Computed properties of ScVTa2O8 (P2)

ScVTa2O8 was derived from ScTaO4 (P2/c) by replacing 50% of the Sc by Lu in an ordered pattern, then replacing Lu by V.

The geometry is from r2SCAN (VASP, 520 eV cutoff) under symmetry constraints. Single-point runs followed with the hybrid HSE06 (VASP). Values from PBEsol (VASP) follow a separate relaxation.

Computing times, on virtual CPUs of a shared AMD EPYC server
Method | k-points | One run
r2SCAN (VASP) | 6×5×6 | 3.7 min on 8 CPUs
PBEsol (VASP) | 6×5×6 | 5.9 min on 2 CPUs
mBEEF (VASP) | 6×5×6 | 4.8 min on 6 CPUs
HSE06 (VASP) | 4×3×3 | 17 min on 16 CPUs
HSE06+BSE (VASP) | 5×4×4 | 18 min on 16 CPUs
One run is the wall time to compute the 12-atom cell from scratch, at fixed geometry with those k-points, plus any analysis of its bands, orbitals and charges, which differs between methods. The time of a method with +BSE in its name includes its semilocal bands and screening, but not the run whose gap it borrows.

The density of states is a broadened average over interpolated bands, and can be 20% or more from the value at the Fermi level itself. The spins were started parallel, and another order may lie lower.

{"space_group": "P2 (No. 3)", "abc_angstrom": [4.723, 5.662, 5.093], "angles": [90, 90.03, 90], "sites": [["O", "2e", 0.2338, 0.8776, 0.6649], ["O", "2e", 0.2326, 0.1126, 0.151], ["O", "2e", 0.2726, 0.6145, 0.1728], ["O", "2e", 0.2872, 0.3902, 0.6762], ["V", "1a", 0, 0.8405, 0], ["Sc", "1b", 0, 0.1648, 0.5], ["Ta", "1c", 0.5, 0.3272, 0], ["Ta", "1d", 0.5, 0.6776, 0.5]]}

At 0 K, the machine-learned potential SevenNet-l3i5 finds no imaginary vibration in a supercell of 48 atoms.

Property | r2SCAN | HSE06 | PBEsol
Band gap (eV) | 0.71 | 2.88 | 0.00
Formation energy (eV/atom) | −3.229 | n/a | −2.965
Spin moment per atom (μB) | 0.17 | 0.17 | 0.17
Volume per atom (Å³) | 11.35 | n/a | 11.18
Density of states within 0.4 eV of E_F (states/eV per atom) | n/a | n/a | 0.30

In r2SCAN the valence edge is mainly V d; the conduction edge is mainly V d. PBEsol+DMFT in the program w2dynamics has no result, as its self-consistent loop didn't settle. Excitons were added by the Bethe-Salpeter equation (HSE06+BSE, in VASP), on r2SCAN bands moved rigidly to the gap of HSE06. In tests, such excitons' binding energies lay 10 to 90% above those of published calculations. The ions are held still. In a polar crystal their screening weakens the real binding, at times severalfold if it is well under 1 eV. In a magnet the binding energy is rough, and excitons that flip a spin are left out. In HSE06+BSE, the lowest direct exciton's binding energy is 2.76 eV. The binding energy counts from the smallest direct gap, and that exciton is dark or weak.